Computed properties of Ni4S (P-421c)

This crystal was modelled from Pd4S (P-421c) by replacing Pd by Ni.

PBEsol: plane-wave DFT (our DFT code), gave the structure
SevenNet-l3i5: machine-learned potential, relaxed for itself
mBEEF: meta-GGA DFT (VASP), at the PBEsol geometry

Computing times, on virtual CPUs of a shared AMD EPYC server
Method | k-points | One run
PBEsol (our DFT code) | 6×6×6 | 37 s on 1 CPU
mBEEF (VASP) | 6×6×6 | not given
r2SCAN (GPAW) | 6×6×6 | not given
HISS (our DFT code) | 4×4×3 | 89 s on 1 CPU
HSE06 (VASP) | 4×4×3 | not given
SevenNet-l3i5 | n/a | under 1 s on 1 CPU
PBEsol+DMFT (w2dynamics) | 8×8×8 | not given
One run is the wall time to compute the 10-atom cell from scratch, at fixed geometry with those k-points, plus any analysis of its bands, orbitals and charges, which differs between methods. DMFT's k-points and times are for primitive cells, which can have fewer atoms, and one run covers its bands and all the iterations of its loop.

The properties listed below are for a state with no moment on Ni. The formation energy's elemental references include the S8 molecule. mBEEF is a meta-GGA that was fitted to molecules, solids and adsorption together. The density of states is a broadened average over interpolated bands, and can be 20% or more from the value at the Fermi level itself.

The crystal is tetragonal (P-421c). Its primitive cell in JSON:
{"lattice_angstrom": [[4.626, 0.0, 0.0], [0.0, 4.626, 0.0], [0.0, 0.0, 5.0128]], "species": ["S", "S", "Ni", "Ni", "Ni", "Ni", "Ni", "Ni", "Ni", "Ni"], "fractional": [[0.0, 0.0, 0.0], [0.5, 0.5, 0.5], [0.1372, 0.2617, 0.3406], [0.2617, 0.8628, 0.6594], [0.8628, 0.7383, 0.3406], [0.7383, 0.1372, 0.6594], [0.6372, 0.2383, 0.1594], [0.7617, 0.6372, 0.8406], [0.3628, 0.7617, 0.1594], [0.2383, 0.3628, 0.8406]]}

At 0 K, PBEsol finds no imaginary vibration at the zone centre.

Property | PBEsol | SevenNet-l3i5 | mBEEF
Formation energy (eV/atom) | −0.206 | −0.073 | n/a
Volume per atom (Å³) | 10.73 | 11.20 | n/a
Bulk modulus (GPa) | 207 | 156 | n/a
Density of states within 0.4 eV of E_F (states/eV per atom) | 1.00 | n/a | 0.91
Shear modulus (GPa) | 72 | 53 | n/a
Debye temperature from elasticity (K) | 448 | 387 | n/a

It has no band gap in PBEsol, and the states at the Fermi level are mainly Ni d. Dynamical mean-field theory (PBEsol+DMFT in w2dynamics; U = 8.5 eV and J = 0.93 eV on Ni d; a static U of 3 eV on S p) describes the paramagnet at 600 K. Such results depend on U and J, and some true Mott insulators stay metals. The paramagnet is a Fermi liquid. It has a mass enhancement of 1.6 and no large unscreened d moment.